Relaxed structures: WSe2

In a sheet of WSe2, a fraction x of the Se atoms was replaced by S. Every composition used one cell of 9 atoms with 6 of these sites, and the atoms and the in-plane lattice relaxed.

A sheet of WSe2, relaxed in LDA (VASP):
9
Lattice="4.8803 -2.8177 0 0 5.6353 0 0 0 16.3727" pbc="T T F"
Se 1.627 -0.939 6.516
Se 0 1.878 6.516
Se 3.254 1.878 6.516
W 3.254 -1.878 8.186
W 1.627 0.939 8.186
W 0 3.757 8.186
Se 1.627 -0.939 9.857
Se 0 1.878 9.857
Se 3.254 1.878 9.857

A sheet of W3Se4S2, relaxed in LDA (VASP):
9
Lattice="4.8137 -2.7792 0 0 5.5584 0 0 0 16.31" pbc="T T F"
Se 0 1.853 6.439
Se 1.605 -0.926 6.476
S 3.209 1.853 6.642
W 3.226 -1.863 8.155
W 1.605 0.946 8.155
W 4.796 0.916 8.155
S 0 1.853 9.668
Se 1.605 -0.926 9.834
Se 3.209 1.853 9.871

A sheet of W3Se4S2, relaxed in PBE (CP2K):
9
Lattice="4.9107 -2.8352 0 0 5.6704 0 0 0 16.31" pbc="T T F"
Se 0 1.89 6.422
Se 1.637 -0.945 6.466
S 3.274 1.89 6.642
W 3.295 -1.902 8.155
W 4.89 0.933 8.155
W 1.637 0.969 8.155
S 0 1.89 9.668
Se 1.637 -0.945 9.844
Se 3.274 1.89 9.888

A sheet of WSeS, relaxed in LDA (VASP):
9
Lattice="4.7818 -2.7608 0 0 5.5216 0 0 0 16.279" pbc="T T F"
Se 1.594 -0.92 6.445
Se 0 1.841 6.445
S 3.188 1.841 6.645
W 1.595 0.921 8.159
W 4.781 0.921 8.159
W 3.188 3.68 8.159
S 1.594 -0.92 9.681
S 0 1.841 9.681
Se 3.188 1.841 9.883

A sheet of WSeS, relaxed in r2SCAN (GPAW):
9
Lattice="4.8655 -2.8091 0 0 5.6182 0 0 0 16.279" pbc="T T F"
Se 1.622 -0.936 6.451
Se 0 1.873 6.451
S 3.244 1.873 6.655
W 1.623 0.937 8.158
W 4.864 0.937 8.158
W 3.244 3.744 8.158
S 1.622 -0.936 9.672
S 0 1.873 9.672
Se 3.244 1.873 9.88

A sheet of W3SeS5, relaxed in LDA (VASP):
9
Lattice="4.7236 -2.7272 0 0 5.4543 0 0 0 16.217" pbc="T T F"
Se 3.149 1.818 6.404
S 1.575 -0.909 6.573
S 0 1.818 6.573
W 3.149 -1.804 8.127
W 1.562 0.902 8.127
W 0.013 3.629 8.127
S 1.575 -0.909 9.692
S 0 1.818 9.692
S 3.149 1.818 9.662

A sheet of W3SeS5, relaxed in PBE (CP2K):
9
Lattice="4.8086 -2.7762 0 0 5.5525 0 0 0 16.217" pbc="T T F"
Se 3.206 1.851 6.388
S 1.603 -0.925 6.569
S 0 1.851 6.569
W 3.206 -1.834 8.128
W 1.588 0.917 8.128
W 0.015 3.693 8.128
S 1.603 -0.925 9.7
S 0 1.851 9.7
S 3.206 1.851 9.665
